Pb2SSe (Pmmn)

This crystal was derived from Sn2SSe (Pmmn; itself made from SnSe by substitution) by replacing Sn by Pb.

We optimised the atoms and lattice with plane-wave PBE in VASP, keeping the symmetry. We then ran the hybrid B3PW91 (PySCF) and r2SCAN (GPAW) on the result. For comparison we relaxed it with the machine-learned potential MACE-MPA-0.

Computing times, on virtual CPUs of a shared server
Method | k-points | One run
PBE (VASP) | 6×4×3 | not given
r2SCAN (GPAW) | 6×4×3 | 4 min on 4 CPUs
B3PW91 (PySCF) | 3×2×2 | not given
MACE-MPA-0 | n/a | under 1 s on 1 CPU
One run is the wall time to compute the 8-atom cell from scratch, at fixed geometry with those k-points, plus any analysis of its bands, orbitals and charges, which differs between methods.

Spin-orbit coupling is left out of the properties listed below, though the crystal holds Pb. The formation energy's elemental references include the S8 molecule.

The crystal is orthorhombic, Pmmn (No. 59, origin choice 1), with a = 4.313 Å, b = 6.137 Å, c = 8.637 Å. Its sites are S 2b (0, 1/2, 0.123); Se 2b (1/2, 0, 0.375); Pb 2a (0, 0, 0.633), 2a (0, 0, 0.118).

Property | Method and value
Band gap (eV) | PBE gives 0.45, B3PW91 gives 1.43, r2SCAN gives 0.68
Formation energy (eV/atom) | PBE gives −0.550, MACE-MPA-0 gives −0.558
Volume per atom (Å³) | PBE gives 28.57, MACE-MPA-0 gives 28.76
Bulk modulus (GPa) | MACE-MPA-0 gives 47
Highest TO phonon at Γ (cm⁻¹) | PBE gives 180, MACE-MPA-0 gives 188

In PBE the gap is direct; the valence edge is mainly Se p, Pb s and S p; the conduction edge is mainly Pb p.

The measured band gap is 0.325 eV at 300 K (quoted by Dudarev, 2023; on samples of about this composition whose sites are disordered), while B3PW91 gives 1.43 eV.

The polar vibrations of monochalcogenides of Ge, Sn or Pb are sensitive to the pseudopotential, the basis and, with a narrow gap or none, the k-mesh. Under one functional, two programs can differ on them by tens of cm⁻¹, and even on whether the cell is stable, so a difference between methods needn't come from the functional. At 0 K, PBE finds it unstable, with imaginary vibration at the zone centre (down to 32i cm⁻¹), though local-orbital PBEsol in the program SIESTA finds no imaginary vibration at the zone centre.